Relaxed structures: SnZnS2

Biaxial strain was applied to SnZnS2 in the (0001) plane. Positive strain is tensile. Indices refer to the conventional cell of the ordered crystal (R3m). The atoms and the rest of the lattice relaxed, so that the only stress is the imposed one.

SnZnS2 (R3m), relaxed in LDA (VASP):
{"group": "R3m", "cell": {"a": 3.757, "c": 22.484}, "sites": [["S", "3a", 0, 0, 0.6088], ["S", "3a", 0, 0, 0.8173], ["Sn", "3a", 0, 0, 0.0041], ["Zn", "3a", 0, 0, 0.1275]]}

SnZnS2 (R3m), -2.4% biaxial strain in the (0001) plane, relaxed in rev-vdW-DF2 (Quantum ESPRESSO) (doubtful):
{"group": "R3m", "cell": {"a": 3.742, "c": 23.64}, "sites": [["S", "3a", 0, 0, 0.6097], ["S", "3a", 0, 0, 0.8176], ["Sn", "3a", 0, 0, 0.0039], ["Zn", "3a", 0, 0, 0.1264]]}

SnZnS2 (R3m), -2.4% biaxial strain in the (0001) plane, relaxed in LDA (VASP):
{"group": "R3m", "cell": {"a": 3.667, "c": 22.804}, "sites": [["S", "3a", 0, 0, 0.1805], ["S", "3a", 0, 0, 0.3917], ["Sn", "3a", 0, 0, 0.9955], ["Zn", "3a", 0, 0, 0.8746]]}

SnZnS2 (R3m), -1.2% biaxial strain in the (0001) plane, relaxed in rev-vdW-DF2 (Quantum ESPRESSO) (doubtful):
{"group": "R3m", "cell": {"a": 3.788, "c": 23.504}, "sites": [["S", "3a", 0, 0, 0.1835], ["S", "3a", 0, 0, 0.39], ["Sn", "3a", 0, 0, 0.9963], ["Zn", "3a", 0, 0, 0.8724]]}

SnZnS2 (R3m), -1.2% biaxial strain in the (0001) plane, relaxed in LDA (VASP):
{"group": "R3m", "cell": {"a": 3.712, "c": 22.66}, "sites": [["S", "3a", 0, 0, 0.6086], ["S", "3a", 0, 0, 0.8184], ["Sn", "3a", 0, 0, 0.0044], ["Zn", "3a", 0, 0, 0.1264]]}

SnZnS2 (R3m), +1.2% biaxial strain in the (0001) plane, relaxed in rev-vdW-DF2 (Quantum ESPRESSO) (doubtful):
{"group": "R3m", "cell": {"a": 3.88, "c": 23.116}, "sites": [["S", "3a", 0, 0, 0.1857], ["S", "3a", 0, 0, 0.3898], ["Sn", "3a", 0, 0, 0.9969], ["Zn", "3a", 0, 0, 0.87]]}

SnZnS2 (R3m), +1.2% biaxial strain in the (0001) plane, relaxed in LDA (VASP):
{"group": "R3m", "cell": {"a": 3.803, "c": 22.292}, "sites": [["S", "3a", 0, 0, 0.1837], ["S", "3a", 0, 0, 0.391], ["Sn", "3a", 0, 0, 0.9962], ["Zn", "3a", 0, 0, 0.8714]]}

SnZnS2 (R3m), +2.4% biaxial strain in the (0001) plane, relaxed in rev-vdW-DF2 (Quantum ESPRESSO) (doubtful):
{"group": "R3m", "cell": {"a": 3.926, "c": 22.902}, "sites": [["S", "3a", 0, 0, 0.1867], ["S", "3a", 0, 0, 0.3896], ["Sn", "3a", 0, 0, 0.9972], ["Zn", "3a", 0, 0, 0.8687]]}

SnZnS2 (R3m), +2.4% biaxial strain in the (0001) plane, relaxed in LDA (VASP):
{"group": "R3m", "cell": {"a": 3.848, "c": 22.078}, "sites": [["S", "3a", 0, 0, 0.6092], ["S", "3a", 0, 0, 0.8154], ["Sn", "3a", 0, 0, 0.0035], ["Zn", "3a", 0, 0, 0.1296]]}

SnZnS2 (R3m), +2.4% biaxial strain in the (0001) plane, other dimensions held, relaxed in rev-vdW-DF2 (Quantum ESPRESSO) (doubtful):
{"group": "R3m", "cell": {"a": 3.926, "c": 23.237}, "sites": [["S", "3a", 0, 0, 0.1874], ["S", "3a", 0, 0, 0.3888], ["Sn", "3a", 0, 0, 0.997], ["Zn", "3a", 0, 0, 0.8691]]}

SnZnS2 (R3m), +2.4% biaxial strain in the (0001) plane, other dimensions held, relaxed in LDA (VASP):
{"group": "R3m", "cell": {"a": 3.848, "c": 22.484}, "sites": [["S", "3a", 0, 0, 0.6105], ["S", "3a", 0, 0, 0.8143], ["Sn", "3a", 0, 0, 0.004], ["Zn", "3a", 0, 0, 0.129]]}
